Relaxed structures: CdTe

In CdTe, one Te atom in 18 was replaced by Si or Ge. All runs used one cell of 36 atoms, in which the atoms and the lattice relaxed.

Si substituting for Te in CdTe (P63mc), 1 in 18, relaxed in r2SCAN:
{"group": "R3m", "cell": {"a": 13.773, "c": 22.844}, "sites": [["Cd", "3a", 0, 0, 0.1123], ["Cd", "3a", 0, 0, 0.4429], ["Cd", "3a", 0, 0, 0.7667], ["Cd", "9b", 0.1003, 0.2006, 0.6113], ["Cd", "9b", 0.1091, 0.5545, 0.9451], ["Cd", "9b", 0.111, 0.5555, 0.6111], ["Cd", "18c", 0.0008, 0.3323, 0.7775], ["Si", "3a", 0, 0, 0.6559], ["Te", "3a", 0, 0, 0.3189], ["Te", "3a", 0, 0, 0.988], ["Te", "9b", 0.1092, 0.2184, 0.8207], ["Te", "9b", 0.1101, 0.5551, 0.8204], ["Te", "9b", 0.111, 0.2221, 0.4868], ["Te", "18c", 0.0023, 0.3307, 0.653]]}

Si substituting for Te in CdTe (P63mc), 1 in 18, relaxed in PBEsol:
{"group": "R3m", "cell": {"a": 13.625, "c": 22.591}, "sites": [["Cd", "3a", 0, 0, 0.1124], ["Cd", "3a", 0, 0, 0.4429], ["Cd", "3a", 0, 0, 0.767], ["Cd", "9b", 0.1002, 0.2003, 0.6113], ["Cd", "9b", 0.1089, 0.5545, 0.9452], ["Cd", "9b", 0.1107, 0.5554, 0.6112], ["Cd", "18c", 0.0008, 0.3323, 0.7774], ["Si", "3a", 0, 0, 0.6559], ["Te", "3a", 0, 0, 0.3189], ["Te", "3a", 0, 0, 0.988], ["Te", "9b", 0.1091, 0.2182, 0.8206], ["Te", "9b", 0.1101, 0.555, 0.8205], ["Te", "9b", 0.1111, 0.5555, 0.1535], ["Te", "18c", 0.0026, 0.3306, 0.6529]]}

Ge substituting for Te in CdTe (P63mc), 1 in 18, relaxed in r2SCAN:
{"group": "R3m", "cell": {"a": 13.757, "c": 22.967}, "sites": [["Cd", "3a", 0, 0, 0.1033], ["Cd", "3a", 0, 0, 0.4457], ["Cd", "3a", 0, 0, 0.775], ["Cd", "9b", 0.1016, 0.2031, 0.9422], ["Cd", "9b", 0.109, 0.5545, 0.2779], ["Cd", "9b", 0.1106, 0.5553, 0.9451], ["Cd", "18c", 0.0011, 0.336, 0.7774], ["Ge", "3a", 0, 0, 0.9917], ["Te", "3a", 0, 0, 0.322], ["Te", "3a", 0, 0, 0.6517], ["Te", "9b", 0.1098, 0.2195, 0.1554], ["Te", "9b", 0.1099, 0.555, 0.1538], ["Te", "9b", 0.111, 0.222, 0.819], ["Te", "18c", 0.0021, 0.3297, 0.9868]]}

Ge substituting for Te in CdTe (P63mc), 1 in 18, relaxed in PBEsol:
{"group": "R3m", "cell": {"a": 13.625, "c": 22.667}, "sites": [["Cd", "3a", 0, 0, 0.1036], ["Cd", "3a", 0, 0, 0.4456], ["Cd", "3a", 0, 0, 0.7755], ["Cd", "9b", 0.1016, 0.2032, 0.943], ["Cd", "9b", 0.109, 0.5545, 0.2782], ["Cd", "9b", 0.1104, 0.5552, 0.945], ["Cd", "18c", 0.0009, 0.3355, 0.7773], ["Ge", "3a", 0, 0, 0.991], ["Te", "3a", 0, 0, 0.3216], ["Te", "3a", 0, 0, 0.6518], ["Te", "9b", 0.1097, 0.2194, 0.1549], ["Te", "9b", 0.1101, 0.555, 0.1538], ["Te", "9b", 0.1111, 0.2221, 0.8192], ["Te", "18c", 0.0023, 0.3301, 0.9865]]}
